Ba2InSbP (P21/m)

The starting structure is a calculated one from the Alexandria database (agm005002802).

r2SCAN: meta-GGA DFT (VASP), gave the structure
HSE06: hybrid DFT (VASP), at the r2SCAN geometry
PBEsol: plane-wave DFT (VASP), relaxed for itself
PET-OMat-S: machine-learned potential, relaxed for itself

Computing times, on virtual CPUs of a shared AMD EPYC server
Method | k-points | One run
r2SCAN (VASP) | 4×7×3 | not given
r2SCAN (GPAW) | 4×7×3 | 39 min on 8 CPUs
PBEsol (VASP) | 4×7×3 | not given
SCAN (VASP) | 4×7×3 | not given
v2-sregTM (VASP) | 4×7×3 | not given
HSE06 (VASP) | 4×8×4 | not given
HSE03 (VASP) | 4×8×4 | not given
PET-OMat-S | n/a | under 1 s on 1 CPU
One run is the wall time to compute the 10-atom cell from scratch, at fixed geometry with those k-points, plus any analysis of its bands, orbitals and charges, which differs between methods. HSE06 (VASP) takes its exact exchange from every second k-point along each axis. HSE03 (VASP) takes its exact exchange from every second k-point along each axis.

A machine-learned potential finds that this structure, once disturbed, distorts and gains at least 57 meV per atom. The formation energy's elemental references include orthorhombic P. HSE06 tends to make a metal's bands too wide and its moments too large, so a GGA is often nearer to measurement. The density of states is a broadened average over interpolated bands, and can be 20% or more from the value at the Fermi level itself. The k-mesh alone can make changes of about 3% in the density of states, so its trend here is hardly resolved.

Property | Method and value
Formation energy (eV/atom) | r2SCAN gives −1.008, PBEsol gives −0.824, PET-OMat-S gives −0.805
Volume per atom (Å³) | r2SCAN gives 36.42, PBEsol gives 34.49, PET-OMat-S gives 37.06
Density of states at E_F (states/eV per atom) | r2SCAN gives 0.45, HSE06 gives 0.34, PBEsol gives 0.46

It has no band gap in r2SCAN. It has none in HSE06 or HSE03 either.

At 0 K, PET-OMat-S finds it unstable against strain.

The crystal is monoclinic (P21/m). Its primitive cell in POSCAR format:
Ba2InSbP
1.0
8.1977 0 -0.167
0 4.6135 0
-3.3927 0 9.6998
P In Sb Ba
2 2 2 4
Direct
0.8331 0.75 0.827
0.1669 0.25 0.173
0.5134 0.75 0.6863
0.4866 0.25 0.3137
0.6896 0.75 0.2797
0.3104 0.25 0.7203
0.1579 0.75 0.3836
0.8421 0.25 0.6164
0.2402 0.75 0.9834
0.7598 0.25 0.0166